Computed properties of MoW2Se3Te3 (Cm)

MoW2Se3Te3 was built from MoSeTe (R3m; itself made from MoSe2 by substitution) by replacing 66.7% of the Mo by W in an ordered pattern.

How was it computed?
We optimised the atoms and lattice with plane-wave r2SCAN+D3(BJ) in our DFT code, keeping the symmetry. We then ran the hybrid HSE06 (our DFT code) on the result. For comparison we relaxed it with PBE+D3(BJ) (our DFT code).

Computing times, on virtual CPUs of a shared Intel Xeon (Granite Rapids) server
Method | k-points | One run
r2SCAN+D3(BJ) (our DFT code) | 5×5×4 | 2.2 min on 2 CPUs
r2SCAN+D3(BJ) (VASP) | 5×5×4 | not given
PBE+D3(BJ) (our DFT code) | 5×5×4 | 2.3 min on 1 CPU
MS2 (VASP) | 5×5×4 | not given
HSE06 (our DFT code) | 3×3×2 | 2.3 min on 2 CPUs
One run is the wall time to compute the 9-atom cell from scratch, at fixed geometry with those k-points, plus any analysis of its bands, orbitals and charges, which differs between methods.

Spin-orbit coupling is left out of the properties listed below, though the crystal holds Te and W.

Where are the atoms?
The crystal is monoclinic (Cm). Its primitive cell in extended XYZ format, in Å:
9
Lattice="2.961 0 5.1285 2.961 0 -5.1285 -1.9739 6.771 0" pbc="T T T"
Se 1.976 1.689 3.415
Se 1.976 1.689 -3.415
Se 1.97 1.689 0
W 0.987 0.09 -1.71
W 0.987 0.09 1.71
Mo 3.948 0.081 0
Te 0.002 5.002 0
Te 2.96 5.002 -1.708
Te 2.96 5.002 1.708

What is known of its stability?
At 0 K, the machine-learned potential PET-OMat-S+D3(BJ) finds no imaginary vibration in a supercell of 72 atoms.

What does the calculation predict?
Property | Method and value
Band gap (eV) | r2SCAN+D3(BJ) gives 0.95, HSE06 gives 1.27, PBE+D3(BJ) gives 0.71
Formation energy (eV/atom) | r2SCAN+D3(BJ) gives −0.383, PBE+D3(BJ) gives −0.344
Volume per atom (Å³) | r2SCAN+D3(BJ) gives 22.85, PBE+D3(BJ) gives 21.90
Harmonic-mean hole mass (m_e) | r2SCAN+D3(BJ) gives 1.18, PBE+D3(BJ) gives 1.18

In r2SCAN+D3(BJ) the gap is indirect; the valence edge is mainly Mo d and W d; the conduction edge is mainly W d and Mo d.